Relaxed structures: Pt5NiAs

In Pt5NiAs, one As atom in 4 was replaced by Si, Ga or Sn. All runs used one cell of 28 atoms, in which the atoms and the lattice relaxed.

Si substituting for As in Pt5NiAs (Pmmm), 1 in 4, spin-polarized, relaxed in PBEsol:
{"group": "Cmmm", "cell": {"a": 7.717, "b": 14.132, "c": 7.723}, "sites": [["As", "2a", 0, 0, 0], ["As", "2b", 0, 0.5, 0], ["As", "2d", 0, 0, 0.5], ["Ni", "8m", 0.25, 0.25, 0.2533], ["Pt", "4i", 0, 0.2509, 0], ["Pt", "4j", 0, 0.2514, 0.5], ["Pt", "8n", 0, 0.1155, 0.2508], ["Pt", "8n", 0, 0.3905, 0.2526], ["Pt", "8p", 0.2497, 0.1151, 0], ["Pt", "8q", 0.2479, 0.3903, 0.5], ["Si", "2c", 0, 0.5, 0.5]]}

Si substituting for As in Pt5NiAs (Pmmm), 1 in 4, spin-polarized, relaxed in r2SCAN (doubtful: the cells may be in different spin or electronic states, so their differences needn't come from the stated change):
{"group": "Cmmm", "cell": {"a": 7.801, "b": 14.162, "c": 7.809}, "sites": [["As", "2a", 0, 0, 0], ["As", "2b", 0, 0.5, 0], ["As", "2d", 0, 0, 0.5], ["Ni", "8m", 0.25, 0.25, 0.2528], ["Pt", "4i", 0, 0.2506, 0], ["Pt", "4j", 0, 0.2513, 0.5], ["Pt", "8n", 0, 0.1163, 0.2508], ["Pt", "8n", 0, 0.3926, 0.2532], ["Pt", "8p", 0.2492, 0.1143, 0], ["Pt", "8q", 0.2485, 0.3911, 0.5], ["Si", "2c", 0, 0.5, 0.5]]}

Ga substituting for As in Pt5NiAs (Pmmm), 1 in 4, spin-polarized, relaxed in PBEsol:
{"group": "Cmmm", "cell": {"a": 7.693, "b": 14.317, "c": 7.709}, "sites": [["As", "2a", 0, 0, 0], ["As", "2b", 0, 0.5, 0], ["As", "2d", 0, 0, 0.5], ["Ga", "2c", 0, 0.5, 0.5], ["Ni", "8m", 0.25, 0.25, 0.2512], ["Pt", "4i", 0, 0.2495, 0], ["Pt", "4j", 0, 0.2515, 0.5], ["Pt", "8n", 0, 0.1151, 0.2499], ["Pt", "8n", 0, 0.3854, 0.2494], ["Pt", "8p", 0.2498, 0.1149, 0], ["Pt", "8q", 0.2492, 0.1149, 0.5]]}

Ga substituting for As in Pt5NiAs (Pmmm), 1 in 4, spin-polarized, relaxed in r2SCAN (doubtful: the cells may be in different spin or electronic states, so their differences needn't come from the stated change):
{"group": "Cmmm", "cell": {"a": 7.776, "b": 14.317, "c": 7.807}, "sites": [["As", "2a", 0, 0, 0], ["As", "2b", 0, 0.5, 0], ["As", "2d", 0, 0, 0.5], ["Ga", "2c", 0, 0.5, 0.5], ["Ni", "8m", 0.25, 0.25, 0.2513], ["Pt", "4i", 0, 0.2494, 0], ["Pt", "4j", 0, 0.2517, 0.5], ["Pt", "8n", 0, 0.1163, 0.2501], ["Pt", "8n", 0, 0.3881, 0.2495], ["Pt", "8p", 0.249, 0.1141, 0], ["Pt", "8q", 0.2487, 0.1137, 0.5]]}

Sn substituting for As in Pt5NiAs (Pmmm), 1 in 4, spin-polarized, relaxed in PBEsol:
{"group": "Cmmm", "cell": {"a": 7.692, "b": 14.68, "c": 7.673}, "sites": [["As", "2a", 0, 0, 0], ["As", "2b", 0, 0.5, 0], ["As", "2d", 0, 0, 0.5], ["Ni", "8m", 0.25, 0.25, 0.2467], ["Pt", "4i", 0, 0.2467, 0], ["Pt", "4j", 0, 0.2505, 0.5], ["Pt", "8n", 0, 0.114, 0.2497], ["Pt", "8n", 0, 0.378, 0.2455], ["Pt", "8p", 0.2497, 0.3855, 0], ["Pt", "8q", 0.2464, 0.1216, 0.5], ["Sn", "2c", 0, 0.5, 0.5]]}

Sn substituting for As in Pt5NiAs (Pmmm), 1 in 4, spin-polarized, relaxed in r2SCAN (doubtful: the cells may be in different spin or electronic states, so their differences needn't come from the stated change):
{"group": "Cmmm", "cell": {"a": 7.803, "b": 14.578, "c": 7.795}, "sites": [["As", "2a", 0, 0, 0], ["As", "2b", 0, 0.5, 0], ["As", "2d", 0, 0, 0.5], ["Ni", "8m", 0.25, 0.25, 0.2473], ["Pt", "4i", 0, 0.2469, 0], ["Pt", "4j", 0, 0.2508, 0.5], ["Pt", "8n", 0, 0.1114, 0.2496], ["Pt", "8n", 0, 0.3778, 0.2459], ["Pt", "8p", 0.2487, 0.3863, 0], ["Pt", "8q", 0.2467, 0.1201, 0.5], ["Sn", "2c", 0, 0.5, 0.5]]}
